Relaxed structures: AuSnBi

In AuSnBi, every Sn atom was replaced by Ca or Pb. Each began in the structure of AuSnBi, and the atoms and the lattice relaxed within its symmetry.

AuSnBi (F-43m), relaxed in PBEsol+SOC (our DFT code):
{"group": "F-43m", "cell": {"a": 6.835}, "sites": [["Au", "4a", 0, 0, 0], ["Bi", "4d", 0.25, 0.25, 0.75], ["Sn", "4c", 0.25, 0.25, 0.25]]}

AuSnBi (F-43m), relaxed in SCAN (VASP):
{"group": "F-43m", "cell": {"a": 6.832}, "sites": [["Au", "4a", 0, 0, 0], ["Bi", "4d", 0.25, 0.25, 0.75], ["Sn", "4c", 0.25, 0.25, 0.25]]}

AuSnBi (F-43m), relaxed in MS0 (VASP):
{"group": "F-43m", "cell": {"a": 6.807}, "sites": [["Au", "4a", 0, 0, 0], ["Bi", "4d", 0.25, 0.25, 0.75], ["Sn", "4c", 0.25, 0.25, 0.25]]}

AuSnBi (F-43m), relaxed in HSE06 (our DFT code):
{"group": "F-43m", "cell": {"a": 6.877}, "sites": [["Au", "4a", 0, 0, 0], ["Bi", "4d", 0.25, 0.25, 0.75], ["Sn", "4c", 0.25, 0.25, 0.25]]}

AuSnBi (F-43m), relaxed in rev-vdW-DF2 (CP2K):
{"group": "F-43m", "cell": {"a": 6.976}, "sites": [["Au", "4a", 0, 0, 0], ["Bi", "4d", 0.25, 0.25, 0.75], ["Sn", "4c", 0.25, 0.25, 0.25]]}

AuCaBi (F-43m), relaxed in PBEsol+SOC (our DFT code):
{"group": "F-43m", "cell": {"a": 6.85}, "sites": [["Au", "4a", 0, 0, 0], ["Bi", "4d", 0.25, 0.25, 0.75], ["Ca", "4c", 0.25, 0.25, 0.25]]}

AuCaBi (F-43m), relaxed in SCAN (VASP):
{"group": "F-43m", "cell": {"a": 6.851}, "sites": [["Au", "4a", 0, 0, 0], ["Bi", "4d", 0.25, 0.25, 0.75], ["Ca", "4c", 0.25, 0.25, 0.25]]}

AuCaBi (F-43m), relaxed in MS0 (VASP):
{"group": "F-43m", "cell": {"a": 6.884}, "sites": [["Au", "4a", 0, 0, 0], ["Bi", "4d", 0.25, 0.25, 0.75], ["Ca", "4c", 0.25, 0.25, 0.25]]}

AuCaBi (F-43m), relaxed in rev-vdW-DF2 (CP2K):
{"group": "F-43m", "cell": {"a": 6.941}, "sites": [["Au", "4a", 0, 0, 0], ["Bi", "4d", 0.25, 0.25, 0.75], ["Ca", "4c", 0.25, 0.25, 0.25]]}

AuPbBi (F-43m), relaxed in PBEsol+SOC (our DFT code):
{"group": "F-43m", "cell": {"a": 6.935}, "sites": [["Au", "4a", 0, 0, 0], ["Bi", "4d", 0.25, 0.25, 0.75], ["Pb", "4c", 0.25, 0.25, 0.25]]}

AuPbBi (F-43m), relaxed in SCAN (VASP):
{"group": "F-43m", "cell": {"a": 6.955}, "sites": [["Au", "4a", 0, 0, 0], ["Bi", "4d", 0.25, 0.25, 0.75], ["Pb", "4c", 0.25, 0.25, 0.25]]}

AuPbBi (F-43m), relaxed in MS0 (VASP):
{"group": "F-43m", "cell": {"a": 6.919}, "sites": [["Au", "4a", 0, 0, 0], ["Bi", "4d", 0.25, 0.25, 0.75], ["Pb", "4c", 0.25, 0.25, 0.25]]}

AuPbBi (F-43m), relaxed in rev-vdW-DF2 (CP2K):
{"group": "F-43m", "cell": {"a": 7.09}, "sites": [["Au", "4a", 0, 0, 0], ["Bi", "4d", 0.25, 0.25, 0.75], ["Pb", "4c", 0.25, 0.25, 0.25]]}

AuPbBi (F-43m), held on the lattice of AuSnBi, relaxed in r2SCAN (our DFT code):
{"group": "F-43m", "cell": {"a": 6.883}, "sites": [["Au", "4a", 0, 0, 0], ["Bi", "4d", 0.25, 0.25, 0.75], ["Pb", "4c", 0.25, 0.25, 0.25]]}

AuPbBi (F-43m), held on the lattice of AuSnBi, relaxed in PBEsol (VASP):
{"group": "F-43m", "cell": {"a": 6.826}, "sites": [["Au", "4a", 0, 0, 0], ["Bi", "4d", 0.25, 0.25, 0.75], ["Pb", "4c", 0.25, 0.25, 0.25]]}

AuPbBi (F-43m), held on the lattice of AuSnBi, relaxed in PBEsol+SOC (our DFT code):
{"group": "F-43m", "cell": {"a": 6.835}, "sites": [["Au", "4a", 0, 0, 0], ["Bi", "4d", 0.25, 0.25, 0.75], ["Pb", "4c", 0.25, 0.25, 0.25]]}

AuPbBi (F-43m), held on the lattice of AuSnBi, relaxed in SCAN (VASP):
{"group": "F-43m", "cell": {"a": 6.832}, "sites": [["Au", "4a", 0, 0, 0], ["Bi", "4d", 0.25, 0.25, 0.75], ["Pb", "4c", 0.25, 0.25, 0.25]]}

AuPbBi (F-43m), held on the lattice of AuSnBi, relaxed in MS0 (VASP):
{"group": "F-43m", "cell": {"a": 6.807}, "sites": [["Au", "4a", 0, 0, 0], ["Bi", "4d", 0.25, 0.25, 0.75], ["Pb", "4c", 0.25, 0.25, 0.25]]}

AuPbBi (F-43m), held on the lattice of AuSnBi, relaxed in HSE06 (our DFT code):
{"group": "F-43m", "cell": {"a": 6.877}, "sites": [["Au", "4a", 0, 0, 0], ["Bi", "4d", 0.25, 0.25, 0.75], ["Pb", "4c", 0.25, 0.25, 0.25]]}

AuPbBi (F-43m), held on the lattice of AuSnBi, relaxed in rev-vdW-DF2 (CP2K):
{"group": "F-43m", "cell": {"a": 6.975}, "sites": [["Au", "4a", 0, 0, 0], ["Bi", "4d", 0.25, 0.25, 0.75], ["Pb", "4c", 0.25, 0.25, 0.25]]}
